Relaxed structures: CaMnF4

In CaMnF4, one Ca atom in 4 was replaced by Sc, In or Ba. All runs used one cell of 24 atoms, in which the atoms and the lattice relaxed.

In substituting for Ca in CaMnF4 (I4/mcm), 1 in 4, spin-polarized, relaxed in PBE:
{"group": "C222", "cell": {"a": 7.765, "b": 10.909, "c": 7.797}, "sites": [["Ca", "2a", 0, 0, 0], ["Ca", "2c", 0, 0.5, 0.5], ["Ca", "2d", 0, 0, 0.5], ["F", "8l", 0.0453, 0.3715, 0.748], ["F", "8l", 0.0567, 0.1209, 0.752], ["F", "8l", 0.242, 0.13, 0.0439], ["F", "8l", 0.2488, 0.1176, 0.4398], ["In", "2b", 0, 0.5, 0], ["Mn", "4k", 0.25, 0.25, 0.2568], ["Mn", "4k", 0.25, 0.25, 0.7896]]}

Ba substituting for Ca in CaMnF4 (I4/mcm), 1 in 4, spin-polarized, relaxed in PBE:
{"group": "C222", "cell": {"a": 7.9, "b": 10.908, "c": 8.084}, "sites": [["Ba", "2b", 0, 0.5, 0], ["Ca", "2a", 0, 0, 0], ["Ca", "2c", 0, 0.5, 0.5], ["Ca", "2d", 0, 0, 0.5], ["F", "8l", 0.0328, 0.3641, 0.7223], ["F", "8l", 0.0782, 0.1134, 0.7432], ["F", "8l", 0.226, 0.1229, 0.0724], ["F", "8l", 0.2421, 0.1261, 0.4552], ["Mn", "4k", 0.25, 0.25, 0.254], ["Mn", "4k", 0.25, 0.25, 0.689]]}
